Relaxed structures: ScInN2

In ScInN2, every Sc atom was replaced by B or Ga. Each began in the structure of ScInN2, and the atoms and the lattice relaxed within its symmetry.

ScInN2 (I-42d), relaxed in LDA (ABINIT):
{"group": "I-42d", "cell": {"a": 4.849, "c": 9.792}, "sites": [["In", "4b", 0, 0, 0.5], ["N", "8d", 0.2369, 0.25, 0.125], ["Sc", "4a", 0, 0, 0]]}

BInN2 (I-42d), relaxed in LDA (ABINIT):
{"group": "I-42d", "cell": {"a": 4.448, "c": 7.544}, "sites": [["B", "4a", 0, 0, 0], ["In", "4b", 0, 0, 0.5], ["N", "8d", 0.1472, 0.25, 0.125]]}

GaInN2 (I-42d), relaxed in LDA (ABINIT):
{"group": "I-42d", "cell": {"a": 4.715, "c": 9.27}, "sites": [["Ga", "4a", 0, 0, 0], ["In", "4b", 0, 0, 0.5], ["N", "8d", 0.2141, 0.25, 0.125]]}

GaInN2 (I-42d), held on the lattice of ScInN2, relaxed in LDA (ABINIT):
{"group": "I-42d", "cell": {"a": 4.849, "c": 9.792}, "sites": [["Ga", "4a", 0, 0, 0], ["In", "4b", 0, 0, 0.5], ["N", "8d", 0.2152, 0.25, 0.125]]}
